Crystal record: BaAgCuSeS (C2/m)

BaAgCuSeS was built from BaAgCuSe2 (Cmme) by replacing 50% of the Se by S in an ordered pattern.

How was it computed?
Our DFT code relaxed the cell in HSE06, with our DFT code's soft PAW datasets, plane waves to 420 eV, Gaussian smearing of 0.02 eV. A copy was also relaxed with r2SCAN (our DFT code) and r2SCAN+SOC (our DFT code).

Computing times, on virtual CPUs of a shared AMD EPYC server
Method | k-points | One run
HSE06 (our DFT code) | 5×5×4 | 62 s on 4 CPUs
r2SCAN (our DFT code) | 5×5×4 | 79 s on 1 CPU
r2SCAN+SOC (our DFT code) | 5×5×4 | 1.7 min on 2 CPUs
DD-RSH-CAM (our DFT code) | 3×3×2 | 89 s on 1 CPU
One run is the wall time to compute the 10-atom cell from scratch, at fixed geometry with those k-points, plus any analysis of its bands, orbitals and charges, which differs between methods. One run of DD-RSH-CAM (our DFT code) leaves out the run for its permittivity.

The formation energy's elemental references include the S8 molecule.

Where are the atoms?
data_BaAgCuSeS
_symmetry_space_group_name_H-M 'C2/m'
_symmetry_Int_Tables_number 12
_cell_length_a 13.958
_cell_length_b 6.042
_cell_length_c 5.58
_cell_angle_alpha 90
_cell_angle_beta 90.39
_cell_angle_gamma 90
loop_
_atom_site_label
_atom_site_fract_x
_atom_site_fract_y
_atom_site_fract_z
Cu1 0 0 0.5
Cu2 0 0.5 0.5
S1 0.123 0 0.7435
Se1 0.6302 0 0.253
Ag1 0 0.246 0
Ba1 0.2422 0 0.2463

What does the calculation predict?
Band gap (eV): HSE06 gives 2.07, r2SCAN gives 1.39, r2SCAN+SOC gives 1.39
Formation energy (eV/atom): HSE06 gives −1.036, r2SCAN gives −1.037, r2SCAN+SOC gives −1.036
Volume per atom (Å³): HSE06 gives 23.53, r2SCAN gives 23.32, r2SCAN+SOC gives 23.32
Harmonic-mean hole mass (m_e): r2SCAN gives 0.66, r2SCAN+SOC gives 0.66

In HSE06 the gap is indirect. LDA in the program VASP disagrees on the volume per atom, giving 21.40 Å³. Local-orbital LDA in the program SIESTA disagrees on the volume per atom, giving 21.57 Å³.

What is known of its stability?
At 0 K, PBEsol in our DFT code finds it unstable, with imaginary vibration at the zone centre (down to 36i cm⁻¹).